Computed properties of PbHfH6 (R-3m)

This crystal was modelled from SrHfH6 (R-3m; itself made from LaH3 by substitution) by replacing Sr by Pb.

Structure relaxed by PBE in a DFT program. Relaxed separately: the machine-learned potential PET-OMat-S.

Computing times, on virtual CPUs of a shared Intel Xeon (Granite Rapids) server
Method | k-points | One run
PBE | 13×13×13 | 34 s on 1 CPU
PET-OMat-S | n/a | under 1 s on 1 CPU
One run is the wall time to compute the 8-atom cell from scratch, at fixed geometry with those k-points, plus any analysis of its bands, orbitals and charges, which differs between methods.

The cell's proportions changed by 38% as it relaxed. A machine-learned potential finds that this structure, once disturbed, distorts and gains at least 23 meV per atom. The density of states is a broadened average over interpolated bands, and can be 20% or more from the value at the Fermi level itself.

The crystal is trigonal (R-3m). Its primitive cell in POSCAR format:
PbHfH6
1.0
-1.6423 2.8445 0
1.6423 2.8445 0
-1.6423 -0.9482 -7.8511
H Pb Hf
6 1 1
Direct
0.7936 0.4129 0.6193
0.1254 0.7491 0.6237
0.4141 0.1719 0.7578
0.2064 0.5871 0.3807
0.5859 0.8281 0.2422
0.8746 0.2509 0.3763
0 0 0
0.5 0 0.5

At 0 K, PET-OMat-S finds it unstable against strain. In PBE it is unstable against its elements.

Formation energy (eV/atom): PBE gives 0.120, PET-OMat-S gives 0.118
Volume per atom (Å³): PBE gives 9.17, PET-OMat-S gives 9.04
Density of states at E_F (states/eV per atom): PBE gives 0.14

It has no band gap in PBE, and the states at the Fermi level are mainly H s, Pb p and Hf d.